Relaxed structures: Cr2Rh3Pt4

Films of Cr2Rh3Pt4 were cut with (001) or (100) faces. Each has the bulk's composition, and bare surfaces. Indices refer to the conventional cell of the ordered crystal (C2/m). The in-plane lattice was held at the bulk's, and all atoms relaxed.

The (001) surface of Cr2Rh3Pt4 (C2/m), 15.3 Å film, spin-polarized, not the ground state, relaxed in r2SCAN (doubtful):
18
Lattice="3.877 0 0 -1.9385 4.315 0 0 0 27.5186" pbc="T T F"
Rh 0 4.281 6.569
Pt 0 1.727 7.277
Cr 1.939 3.428 8.084
Pt 1.939 0.882 9.04
Rh 0 2.605 9.887
Pt 0 0.014 10.739
Cr 1.939 1.737 11.628
Pt 0 3.444 12.452
Rh 0 0.874 13.363
Rh 1.939 2.57 14.156
Pt 1.939 0 15.066
Cr 0 1.707 15.891
Pt 1.939 3.43 16.78
Rh 1.939 0.839 17.632
Pt 0 2.561 18.478
Cr 0 0.015 19.434
Pt 1.939 1.716 20.242
Rh 0 3.477 20.95

The (100) surface of Cr2Rh3Pt4 (C2/m), 8.1 Å film, spin-polarized, not the ground state, relaxed in r2SCAN (doubtful):
18
Lattice="3.877 0 0 0 8.1708 0 0 0 19.7788" pbc="T T F"
Rh 0 2.73 6.6
Cr 0 5.456 6.615
Pt 0 8.12 6.624
Pt 1.939 1.344 7.816
Pt 1.939 4.091 7.808
Rh 1.939 6.78 7.782
Cr 0 0.015 9.218
Rh 0 2.673 9.221
Pt 0 5.446 9.233
Pt 1.939 6.788 10.545
Rh 1.939 1.391 10.558
Cr 1.939 4.048 10.56
Pt 0 2.719 11.963
Rh 0 5.455 11.997
Pt 0 8.143 11.97
Rh 1.939 1.334 13.179
Pt 1.939 4.114 13.155
Cr 1.939 6.778 13.163
